Relaxed structures: LaYO3

In LaYO3, every Y atom was replaced by Al, Sc or Lu. Each began in the structure of LaYO3, and the atoms and the lattice relaxed within its symmetry.

LaAlO3 (P21/m), relaxed in PBEsol (VASP):
{"group": "P2_1/m", "cell": {"a": 5.62, "b": 3.894, "c": 6.743, "beta": 109.97}, "sites": [["Al", "2e", 0.0048, 0.75, 0.6568], ["La", "2e", 0.4862, 0.75, 0.2396], ["O", "2e", 0.0261, 0.25, 0.6239], ["O", "2e", 0.3033, 0.75, 0.8683], ["O", "2e", 0.3108, 0.25, 0.3405]]}

LaLuO3 (P21/m), unstable to distortion according to a learned potential, relaxed in PBEsol (VASP):
{"group": "P2_1/m", "cell": {"a": 5.798, "b": 3.729, "c": 6.566, "beta": 90.7}, "sites": [["La", "2e", 0.241, 0.75, 0.3973], ["Lu", "2e", 0.2511, 0.25, 0.925], ["O", "2e", 0.0186, 0.25, 0.2135], ["O", "2e", 0.3357, 0.25, 0.5985], ["O", "2e", 0.3629, 0.75, 0.0674]]}

LaScO3 (P21/m), held on the lattice of LaYO3, relaxed in PBEsol (VASP):
{"group": "P2_1/m", "cell": {"a": 5.858, "b": 3.757, "c": 6.618, "beta": 90.66}, "sites": [["La", "2e", 0.2483, 0.75, 0.3844], ["O", "2e", 0.0725, 0.25, 0.2107], ["O", "2e", 0.3312, 0.25, 0.6203], ["O", "2e", 0.3643, 0.75, 0.0413], ["Sc", "2e", 0.274, 0.25, 0.9363]]}
